Relaxed structures: ScInN2

The amount of Si in ScInN2 was varied, by putting it in place of one In atom (site 2 of 3) in cells of 32 and 16 atoms. In each cell the atoms and the lattice relaxed.

ScInN2 (P2/m), relaxed in PBEsol (Quantum ESPRESSO):
{"group": "P2/m", "cell": {"a": 5.576, "b": 3.232, "c": 10.657, "beta": 99.76}, "sites": [["In", "1b", 0, 0.5, 0], ["In", "1d", 0.5, 0, 0], ["In", "2m", 0.2522, 0, 0.2562], ["N", "2m", 0.1303, 0, 0.869], ["N", "2m", 0.3644, 0, 0.62], ["N", "2n", 0.1203, 0.5, 0.3813], ["N", "2n", 0.3753, 0.5, 0.1278], ["Sc", "1c", 0, 0, 0.5], ["Sc", "1h", 0.5, 0.5, 0.5], ["Sc", "2n", 0.2473, 0.5, 0.7485]]}

Si substituting for In (site 2 of 3) in ScInN2 (P2/m), 12.5% Si, relaxed in PBEsol (Quantum ESPRESSO):
32
Lattice="-5.5407 3.2049 -0.0331 5.5407 3.2049 0.0331 1.7845 -3.2049 -10.4645" pbc="T T T"
Si -0.746 0 -10.349
N -1.76 1.397 -9.315
N 3.78 1.807 -9.282
N 0.737 0 -9.231
N 0.861 3.205 -9.117
In -2.774 0 -7.843
In 2.743 0 -7.774
Sc -0.025 1.61 -7.831
Sc 5.515 1.594 -7.798
N -0.918 3.205 -6.554
N 1.79 -1.593 -6.516
N -0.899 0 -6.517
N 1.79 1.593 -6.516
Sc -1.871 1.61 -5.251
Sc 0.893 0 -5.245
Sc 3.67 1.594 -5.218
Sc 0.892 3.205 -5.232
N 2.68 0 -3.952
N -0.004 1.625 -4.013
N 5.537 1.58 -3.98
N 2.71 3.205 -3.898
In -0.953 0 -2.774
Sc -3.74 1.626 -2.641
Sc 1.801 1.579 -2.608
In -0.981 3.205 -2.649
N 0.741 0 -1.453
N 0.931 3.205 -1.348
N -2.034 1.849 -1.144
N -2.034 4.561 -1.144
In 0.048 1.569 -0.022
In 2.797 3.205 -0.003
In 0.048 4.84 -0.022

Si substituting for In (site 2 of 3) in ScInN2 (P2/m), 25% Si, relaxed in PBEsol (Quantum ESPRESSO):
16
Lattice="0 -3.2429 0 -5.4726 0 -0.0207 1.7856 0 -10.3652" pbc="T T T"
In 1.774 -1.757 -10.352
Si -0.962 -0.534 -10.363
N 0.423 -0.012 -9.285
N -1.916 -1.4 -9.097
In -2.714 -3.175 -7.71
Sc -0.065 -1.611 -7.733
N -3.723 -1.602 -6.523
N -0.891 -3.216 -6.438
Sc 0.881 -3.218 -5.17
Sc -1.855 -1.59 -5.18
N -2.819 -3.216 -3.922
N 0.013 -1.602 -3.837
In -0.997 -3.175 -2.65
Sc -3.646 -1.611 -2.627
N -1.795 -1.4 -1.263
N -4.133 -0.012 -1.076
